Crystal record: B3AlNAs2P (Amm2)

B3AlNAs2P was built from Ga3AlNP3 (Amm2; itself made from GaP by substitution) by replacing Ga by B, then replacing 66.7% of the P by As in an ordered pattern.

Method
The geometry is from r2SCAN (VASP, 520 eV cutoff) under symmetry constraints. Values from the hybrid HSE06 (VASP), PBEsol (VASP) and the machine-learned potential MACE-MPA-0 follow a separate relaxation.

Computing times, on virtual CPUs of a shared Intel Xeon server
Method | k-points | One run
r2SCAN (VASP) | 8×5×5 | 1.9 min on 1 CPU
PBEsol (VASP) | 8×5×5 | 37 s on 1 CPU
MGGAC (VASP) | 8×5×5 | 2.5 min on 1 CPU
HSE06 (VASP) | 5×3×3 | 2.9 min on 8 CPUs
MACE-MPA-0 | n/a | under 1 s on 1 CPU
One run is the wall time to compute the 8-atom cell from scratch, at fixed geometry with those k-points, plus any analysis of its bands, orbitals and charges, which differs between methods. Semilocal runs correct the energies, forces and stresses of HSE06 (VASP) for a coarse k-mesh, and a single run's time leaves them out.

The formation energy's elemental references include orthorhombic P. The HSE06 k-mesh is coarse, which can put its gap about 0.1 eV off.

Structure
The crystal is orthorhombic (Amm2). Its primitive cell in POSCAR format:
B3AlNAs2P
1.0
3.2831 0 0
0 3.2733 4.7197
0 -3.2733 4.7197
N Al As P B
1 1 2 1 3
Direct
0.5 0.3559 0.3559
0 0.4621 0.4621
0 0.3731 0.8971
0 0.8971 0.3731
0.5 0.8817 0.8817
0 0.9985 0.9985
0.5 0.0474 0.4841
0.5 0.4841 0.0474

Al has 2 As at 2.37 and 2 N at 1.92 Å.

Properties
Property | r2SCAN | HSE06 | PBEsol | MACE-MPA-0
Band gap (eV) | 0.08 | 0.54 | 0.00 | n/a
Formation energy (eV/atom) | −0.293 | −0.280 | −0.231 | −0.248
Volume per atom (Å³) | 12.68 | 12.56 | 12.59 | 12.85
Bulk modulus (GPa) | 149 | n/a | 146 | 133
Harmonic-mean electron mass (m_e) | n/a | 0.319 | n/a | n/a
Harmonic-mean hole mass (m_e) | n/a | 0.26 | n/a | n/a

The r2SCAN gap is so narrow that the bands may be crossed or inverted. The tight-binding model GFN1-xTB disagrees on the band gap, giving 0.86 eV.

Stability
At 0 K, PBEsol finds no imaginary vibration at the zone centre. Its r2SCAN energy of mixing from B3AlNP3 and B3AlNAs3 in the Amm2 structure is +35 meV/atom.